Zn2SnS3 (P-3m1)

Zn2SnS3 was modelled from Cd2SnS3 (P-3m1; itself made from CdS by substitution) by replacing Cd by Zn.

The geometry is from PBEsol (our DFT code, 420 eV cutoff) under symmetry constraints. Values from the machine-learned potential PET-OMat-S follow a separate relaxation.

Computing times, on virtual CPUs of a shared Intel Xeon (Granite Rapids) server
Method | k-points | One run
PBEsol (our DFT code) | 11×11×4 | 33 s on 1 CPU
HSE06 (VASP) | 6×6×2 | not given
PET-OMat-S | n/a | under 1 s on 1 CPU
One run is the wall time to compute the 6-atom cell from scratch, at fixed geometry with those k-points, plus any analysis of its bands, orbitals and charges, which differs between methods.

A machine-learned potential finds that this structure, once disturbed, distorts and gains at least 224 meV per atom. The formation energy's elemental references include the S8 molecule. The density of states is a broadened average over interpolated bands, and can be 20% or more from the value at the Fermi level itself.

data_Zn2SnS3
_symmetry_space_group_name_H-M 'P-3m1'
_symmetry_Int_Tables_number 164
_cell_length_a 3.698
_cell_length_b 3.698
_cell_length_c 9.212
_cell_angle_alpha 90
_cell_angle_beta 90
_cell_angle_gamma 120
loop_
_atom_site_label
_atom_site_fract_x
_atom_site_fract_y
_atom_site_fract_z
S1 0 0 0.5
S2 0.3333 0.6667 0.2
Zn1 0.6667 0.3333 0.3474
Sn1 0 0 0

At 0 K, PBEsol finds no imaginary vibration at the zone centre, though PET-OMat-S finds it unstable, with imaginary vibration at the zone centre (down to 89i cm⁻¹).

Property | Method and value
Formation energy (eV/atom) | PBEsol gives −0.502, PET-OMat-S gives −0.434
Volume per atom (Å³) | PBEsol gives 18.19, PET-OMat-S gives 19.20
Bulk modulus (GPa) | PBEsol gives 82, PET-OMat-S gives 68
Density of states at E_F (states/eV per atom) | PBEsol gives 0.10
Shear modulus (GPa) | PBEsol gives 34, PET-OMat-S gives 28
Debye temperature from elasticity (K) | PBEsol gives 323, PET-OMat-S gives 296
Highest phonon at Γ (cm⁻¹) | PBEsol gives 275, PET-OMat-S gives 258

It has no band gap in PBEsol, and the states at the Fermi level are mainly S p and Zn s.